Relaxed structures: VO2

In VO2, one V atom in 8 was replaced by Ag or Cd. All runs used one cell of 24 atoms, in which the atoms and the lattice relaxed.

Ag substituting for V in VO2 (P42/mnm), 1 in 8, spin-polarized, relaxed in PBEsol:
{"group": "C2/m", "cell": {"a": 13.298, "b": 6.342, "c": 6.636, "beta": 119.5}, "sites": [["Ag", "2c", 0, 0, 0.5], ["O", "4i", 0.0012, 0.5, 0.3036], ["O", "4i", 0.0047, 0, 0.1834], ["O", "4i", 0.2435, 0, 0.0452], ["O", "4i", 0.2437, 0, 0.4391], ["O", "8j", 0.1231, 0.3039, 0.1197], ["O", "8j", 0.1495, 0.2192, 0.6546], ["V", "2b", 0, 0.5, 0], ["V", "4i", 0.1196, 0.5, 0.6118], ["V", "4i", 0.1257, 0, 0.1617], ["V", "4i", 0.2492, 0, 0.7897]]}

Ag substituting for V in VO2 (P42/mnm), 1 in 8, spin-polarized, relaxed in r2SCAN (second run):
{"group": "C2/m", "cell": {"a": 13.641, "b": 6.27, "c": 6.652, "beta": 119.0}, "sites": [["Ag", "2c", 0, 0, 0.5], ["O", "4i", 0.0013, 0.5, 0.3051], ["O", "4i", 0.0086, 0, 0.1881], ["O", "4i", 0.2386, 0, 0.4355], ["O", "4i", 0.2423, 0, 0.0419], ["O", "8j", 0.1254, 0.3037, 0.1185], ["O", "8j", 0.1511, 0.2186, 0.6537], ["V", "2b", 0, 0.5, 0], ["V", "4i", 0.1209, 0.5, 0.6173], ["V", "4i", 0.1259, 0, 0.1683], ["V", "4i", 0.2495, 0.5, 0.2037]]}
